Computed properties of In2GaSb2Bi (Imm2)

The starting structure is that of InSb (F-43m), with 1/3 of the Sb replaced by Bi and 1/3 of the In replaced by Ga in one ordered arrangement.

Method
GPAW relaxed the cell in PBEsol, with GPAW's PBE PAW data sets, plane waves to 550 eV, Gaussian smearing of 0.02 eV. A copy was also relaxed with the machine-learned potential PET-MAD-S 1.6.

Computing times, on virtual CPUs of a shared server
Method | k-points | One run
PBEsol (GPAW) | 5×5×5 | 5.4 min on 2 CPUs
PET-MAD-S 1.6 | n/a | under 1 s on 1 CPU
One run is the wall time to compute the 6-atom cell from scratch, at fixed geometry with those k-points, plus any analysis of its bands, orbitals and charges, which differs between methods.

Structure
Orthorhombic, Imm2 (No. 44), with a = 4.558 Å, b = 4.578 Å, c = 19.203 Å
Ga 2a (0, 0, 0.3362)
In 2a (0, 0, 0.9966), 2a (0, 0, 0.6666)
Sb 2b (1/2, 0, 0.4115), 2b (1/2, 0, 0.0819)
Bi 2b (0, 1/2, 0.2573)

Properties
Method | Formation energy (eV/atom) | Volume per atom (Å³) | Bulk modulus (GPa) | Highest TO phonon at Γ (cm⁻¹)
PBEsol | −0.032 | 33.39 | 44 | 195
PET-MAD-S 1.6 | −0.163 | 34.04 | 40 | 192

It has no band gap in PBEsol.

Stability
At 0 K, PBEsol finds no imaginary vibration at the zone centre.